Relaxed structures: PtZn7

The amount of Pd in PtZn7 was varied, by putting it in place of one Pt atom in cells of 64 and 32 atoms. In each cell the atoms and the lattice relaxed.

PtZn7 (Fm-3m), relaxed in OFR2 (VASP):
{"group": "Fm-3m", "cell": {"a": 7.61}, "sites": [["Pt", "4a", 0, 0, 0], ["Zn", "4b", 0, 0, 0.5], ["Zn", "24d", 0, 0.25, 0.25]]}

PtZn7 (Fm-3m), relaxed in r2SCAN+SOC (our DFT code):
{"group": "Fm-3m", "cell": {"a": 7.645}, "sites": [["Pt", "4a", 0, 0, 0], ["Zn", "4b", 0, 0, 0.5], ["Zn", "24d", 0, 0.25, 0.25]]}

PtZn7 (Fm-3m), relaxed in HSE06 (our DFT code):
{"group": "Fm-3m", "cell": {"a": 7.737}, "sites": [["Pt", "4a", 0, 0, 0], ["Zn", "4b", 0, 0, 0.5], ["Zn", "24d", 0, 0.25, 0.25]]}

PtZn7 (Fm-3m), relaxed in HISS (our DFT code):
{"group": "Fm-3m", "cell": {"a": 7.697}, "sites": [["Pt", "4a", 0, 0, 0], ["Zn", "4b", 0, 0, 0.5], ["Zn", "24d", 0, 0.25, 0.25]]}

PtZn7 (Fm-3m), relaxed in optB88-vdW (CP2K):
{"group": "Fm-3m", "cell": {"a": 7.815}, "sites": [["Pt", "4a", 0, 0, 0], ["Zn", "4b", 0, 0, 0.5], ["Zn", "24d", 0, 0.25, 0.25]]}

Pd substituting for Pt in PtZn7 (Fm-3m), 12.5% Pd, relaxed in r2SCAN (our DFT code):
{"group": "Fm-3m", "cell": {"a": 15.295}, "sites": [["Pd", "4a", 0, 0, 0], ["Pt", "4b", 0, 0, 0.5], ["Pt", "24d", 0, 0.25, 0.25], ["Zn", "8c", 0.25, 0.25, 0.25], ["Zn", "24e", 0, 0, 0.2488], ["Zn", "48h", 0, 0.125, 0.125], ["Zn", "48i", 0, 0.125, 0.375], ["Zn", "96k", 0.1251, 0.1251, 0.2501]]}

Pd substituting for Pt in PtZn7 (Fm-3m), 12.5% Pd, relaxed in PBEsol (our DFT code):
{"group": "Fm-3m", "cell": {"a": 15.229}, "sites": [["Pd", "4a", 0, 0, 0], ["Pt", "4b", 0, 0, 0.5], ["Pt", "24d", 0, 0.25, 0.25], ["Zn", "8c", 0.25, 0.25, 0.25], ["Zn", "24e", 0, 0, 0.249], ["Zn", "48h", 0, 0.1249, 0.1249], ["Zn", "48i", 0, 0.125, 0.375], ["Zn", "96k", 0.1251, 0.1251, 0.2501]]}

Pd substituting for Pt in PtZn7 (Fm-3m), 12.5% Pd, relaxed in r2SCAN+SOC (our DFT code):
{"group": "Fm-3m", "cell": {"a": 15.292}, "sites": [["Pd", "4a", 0, 0, 0], ["Pt", "4b", 0, 0, 0.5], ["Pt", "24d", 0, 0.25, 0.25], ["Zn", "8c", 0.25, 0.25, 0.25], ["Zn", "24e", 0, 0, 0.2487], ["Zn", "48h", 0, 0.125, 0.125], ["Zn", "48i", 0, 0.125, 0.375], ["Zn", "96k", 0.1251, 0.1251, 0.2501]]}

Pd substituting for Pt in PtZn7 (Fm-3m), 25% Pd, relaxed in r2SCAN (our DFT code) (doubtful: the k-mesh, or the interpolation on it, may be too coarse):
{"group": "Pm-3m", "cell": {"a": 7.645}, "sites": [["Pd", "1a", 0, 0, 0], ["Pt", "3c", 0, 0.5, 0.5], ["Zn", "1b", 0.5, 0.5, 0.5], ["Zn", "3d", 0, 0, 0.5], ["Zn", "12i", 0, 0.2502, 0.2502], ["Zn", "12j", 0.2504, 0.2504, 0.5]]}

Pd substituting for Pt in PtZn7 (Fm-3m), 25% Pd, relaxed in PBEsol (our DFT code) (doubtful: the k-mesh, or the interpolation on it, may be too coarse):
{"group": "Pm-3m", "cell": {"a": 7.612}, "sites": [["Pd", "1a", 0, 0, 0], ["Pt", "3c", 0, 0.5, 0.5], ["Zn", "1b", 0.5, 0.5, 0.5], ["Zn", "3d", 0, 0, 0.5], ["Zn", "12i", 0, 0.25, 0.25], ["Zn", "12j", 0.2503, 0.2503, 0.5]]}

Pd substituting for Pt in PtZn7 (Fm-3m), 25% Pd, relaxed in OFR2 (VASP) (doubtful: the k-mesh, or the interpolation on it, may be too coarse):
{"group": "Pm-3m", "cell": {"a": 7.613}, "sites": [["Pd", "1a", 0, 0, 0], ["Pt", "3c", 0, 0.5, 0.5], ["Zn", "1b", 0.5, 0.5, 0.5], ["Zn", "3d", 0, 0, 0.5], ["Zn", "12i", 0, 0.25, 0.25], ["Zn", "12j", 0.2504, 0.2504, 0.5]]}

Pd substituting for Pt in PtZn7 (Fm-3m), 25% Pd, relaxed in r2SCAN+SOC (our DFT code) (doubtful: the k-mesh, or the interpolation on it, may be too coarse):
{"group": "Pm-3m", "cell": {"a": 7.643}, "sites": [["Pd", "1a", 0, 0, 0], ["Pt", "3c", 0, 0.5, 0.5], ["Zn", "1b", 0.5, 0.5, 0.5], ["Zn", "3d", 0, 0, 0.5], ["Zn", "12i", 0, 0.2502, 0.2502], ["Zn", "12j", 0.2503, 0.2503, 0.5]]}

Pd substituting for Pt in PtZn7 (Fm-3m), 25% Pd, relaxed in HSE06 (our DFT code) (doubtful: the k-mesh, or the interpolation on it, may be too coarse):
{"group": "Pm-3m", "cell": {"a": 7.739}, "sites": [["Pd", "1a", 0, 0, 0], ["Pt", "3c", 0, 0.5, 0.5], ["Zn", "1b", 0.5, 0.5, 0.5], ["Zn", "3d", 0, 0, 0.5], ["Zn", "12i", 0, 0.2507, 0.2507], ["Zn", "12j", 0.2505, 0.2505, 0.5]]}

Pd substituting for Pt in PtZn7 (Fm-3m), 25% Pd, relaxed in HISS (our DFT code) (doubtful: the k-mesh, or the interpolation on it, may be too coarse):
{"group": "Pm-3m", "cell": {"a": 7.701}, "sites": [["Pd", "1a", 0, 0, 0], ["Pt", "3c", 0, 0.5, 0.5], ["Zn", "1b", 0.5, 0.5, 0.5], ["Zn", "3d", 0, 0, 0.5], ["Zn", "12i", 0, 0.2508, 0.2508], ["Zn", "12j", 0.2504, 0.2504, 0.5]]}

Pd substituting for Pt in PtZn7 (Fm-3m), 25% Pd, relaxed in optB88-vdW (CP2K) (doubtful: the k-mesh, or the interpolation on it, may be too coarse):
{"group": "Pm-3m", "cell": {"a": 7.808}, "sites": [["Pd", "1a", 0, 0, 0], ["Pt", "3c", 0, 0.5, 0.5], ["Zn", "1b", 0.5, 0.5, 0.5], ["Zn", "3d", 0, 0, 0.5], ["Zn", "12i", 0, 0.2507, 0.2507], ["Zn", "12j", 0.2507, 0.2507, 0.5]]}
